Triclinic TlVOBr3Cl from first principles

TlVOBr3Cl was derived from RbVOBr4 (C2) by replacing 25% of the Br by Cl in an ordered pattern, then replacing Rb by Tl.

How was it computed?
Our DFT code relaxed the cell in r2SCAN+rVV10, with our DFT code's soft PAW datasets, plane waves to 500 eV, Gaussian smearing of 0.02 eV. That geometry also served for the hybrid HSE06 (our DFT code). A copy was also relaxed with rVV10 (our DFT code).

Computing times, on virtual CPUs of a shared AMD EPYC server
Method | k-points | One run
r2SCAN+rVV10 (our DFT code) | 6×6×4 | 96 s on 1 CPU
rVV10 (our DFT code) | 6×6×4 | 72 s on 1 CPU
TM (VASP) | 6×6×4 | not given
r2SCAN (our DFT code) | 6×6×4 | 50 s on 1 CPU
HSE06 (our DFT code) | 3×3×2 | 38 s on 1 CPU
DD-PBE0+SOC (our DFT code) | 3×3×2 | 2.2 min on 2 CPUs
PBEsol+DMFT (w2dynamics) | 10×6×6 | not given
One run is the wall time to compute the 7-atom cell from scratch, at fixed geometry with those k-points, plus any analysis of its bands, orbitals and charges, which differs between methods. One run of DD-PBE0+SOC (our DFT code) leaves out the run for its permittivity. DMFT's k-points and times are for primitive cells, which can have fewer atoms, and one run covers its bands and all the iterations of its loop.

The cell's proportions changed by 23% as it relaxed. Spin-orbit coupling is left out of the properties listed below, though the crystal holds Tl. The formation energy's elemental references include the Br2 molecule.

What does the calculation predict?
Property | r2SCAN+rVV10 | HSE06 | rVV10
Band gap (eV) | 0.48 | 1.11 | 0.34
Formation energy (eV/atom) | −1.447 | n/a | −1.395
Volume per atom (Å³) | 24.62 | n/a | 25.12
Bulk modulus (GPa) | n/a | n/a | 21
Harmonic-mean hole mass (m_e) | 0.57 | n/a | 0.55

In r2SCAN+rVV10 the gap is indirect; the valence edge is mainly Br p and Tl s; the conduction edge is mainly V d. Local-orbital LDA in the program SIESTA disagrees on the volume per atom, giving 22.47 Å³. Dynamical mean-field theory (PBEsol+DMFT in w2dynamics; U = 5.8 eV and J = 0.64 eV on V d; a static U of 3 eV on Br p and 4 eV on Cl p and 8 eV on O p) describes the paramagnet at 600 K. Such results depend on U and J, and a gap is typically 0.6 eV off. The paramagnet is an insulator, whose states are 6% V d just below the gap and 72% just above. It has a gap of about 0.3 eV and no large unscreened d moment.

What is known of its stability?
At 0 K, r2SCAN+rVV10 finds no imaginary vibration at the zone centre.

Where are the atoms?
The crystal is triclinic (P1). Its primitive cell in extended XYZ format, in Å:
7
Lattice="6.212 -1.9707 -0.0372 6.2019 1.9599 -0.0354 -2.3223 0.0076 7.0782" pbc="T T T"
O 5.076 -1.895 3.49
V 5.083 -0.306 3.487
Cl 7.046 0.058 2.41
Br 2.945 0.054 4.614
Br 6.211 0.053 5.634
Br 3.894 0.05 1.355
Tl 0.026 0.009 0.026